Relaxed structures: BaAuSn

One point defect at a time was put into BaAuSn: Au vacancy; O interstitial. The perfect cell has 24 atoms. Its lattice was held, and the atoms relaxed.

BaAuSn (Imm2), relaxed in PBEsol:
{"group": "Imm2", "cell": {"a": 4.927, "b": 8.134, "c": 8.395}, "sites": [["Au", "4d", 0, 0.2173, 0.376], ["Ba", "2a", 0, 0, 0.998], ["Ba", "2b", 0, 0.5, 0.0822], ["Sn", "4d", 0, 0.3115, 0.7085]]}

A neutral Au vacancy in BaAuSn (Imm2), 24-atom cell, relaxed in r2SCAN:
23
Lattice="4.9887 -8.258 0 4.9887 8.258 0 4.9887 0 8.5561" pbc="T T T"
Ba 9.977 0.005 0.09
Au 2.478 2.295 1.042
Au 7.499 2.295 1.042
Au 2.494 -2.282 1.069
Au 7.483 -2.282 1.069
Sn 4.989 -5.584 2.401
Sn 4.989 -2.517 2.489
Sn 4.989 2.547 2.491
Sn 4.989 5.637 2.486
Ba 2.442 0.034 3.62
Ba 7.535 0.034 3.62
Ba 7.464 -4.156 4.285
Ba 7.502 4.102 4.285
Au 9.977 -1.901 5.327
Au 4.989 -1.823 5.339
Au 4.989 1.804 5.37
Sn 7.462 -1.541 6.764
Sn 12.493 -1.541 6.764
Sn 7.44 1.55 6.795
Sn 12.514 1.55 6.795
Ba 9.977 -4.109 7.832
Ba 9.977 4.077 7.854
Ba 9.977 0.012 8.528

A neutral Au vacancy in BaAuSn (Imm2), 24-atom cell, relaxed in PBEsol:
23
Lattice="4.9267 -8.1344 0 4.9267 8.1344 0 4.9267 0 8.3953" pbc="T T T"
Ba 9.853 0 0.103
Au 2.464 -2.296 1.045
Au 7.389 -2.296 1.045
Au 2.453 2.305 1.026
Au 7.401 2.305 1.026
Sn 4.927 -5.496 2.368
Sn 4.927 5.542 2.44
Sn 4.927 -2.469 2.454
Sn 4.927 2.495 2.454
Ba 2.401 0.028 3.53
Ba 7.452 0.028 3.53
Ba 7.376 -4.089 4.215
Ba 7.404 4.046 4.215
Au 9.853 -1.857 5.228
Au 4.927 -1.736 5.238
Au 4.927 1.721 5.255
Sn 7.37 -1.519 6.644
Sn 12.337 -1.519 6.644
Sn 7.349 1.528 6.669
Sn 12.358 1.528 6.669
Ba 9.853 -4.045 7.666
Ba 9.853 4.017 7.685
Ba 9.853 0.01 8.379

A neutral O interstitial in BaAuSn (Imm2), 24-atom cell, relaxed in r2SCAN:
{"group": "Fmm2", "cell": {"a": 9.977, "b": 16.516, "c": 17.112}, "sites": [["Au", "8c", 0, 0.1117, 0.812], ["Au", "8c", 0, 0.1171, 0.3151], ["Au", "16e", 0.2492, 0.1415, 0.5623], ["Ba", "4a", 0, 0, 0.0069], ["Ba", "4a", 0, 0, 0.5016], ["Ba", "8b", 0.25, 0.25, 0.249], ["Ba", "8c", 0, 0.2493, 0.9624], ["Ba", "8d", 0.2332, 0, 0.2066], ["O", "4a", 0, 0, 0.1508], ["Sn", "8c", 0, 0.1503, 0.6471], ["Sn", "8c", 0, 0.1526, 0.1467], ["Sn", "16e", 0.2485, 0.0937, 0.8957]]}

A neutral O interstitial in BaAuSn (Imm2), 24-atom cell, relaxed in PBEsol:
{"group": "Fmm2", "cell": {"a": 9.853, "b": 16.269, "c": 16.791}, "sites": [["Au", "8c", 0, 0.1093, 0.812], ["Au", "8c", 0, 0.1153, 0.3152], ["Au", "16e", 0.249, 0.1448, 0.562], ["Ba", "4a", 0, 0, 0.0062], ["Ba", "4a", 0, 0, 0.5018], ["Ba", "8b", 0.25, 0.25, 0.2501], ["Ba", "8c", 0, 0.2493, 0.9607], ["Ba", "8d", 0.2352, 0, 0.206], ["O", "4a", 0, 0, 0.1516], ["Sn", "8c", 0, 0.1509, 0.6472], ["Sn", "8c", 0, 0.1531, 0.1469], ["Sn", "16e", 0.2486, 0.0939, 0.8963]]}
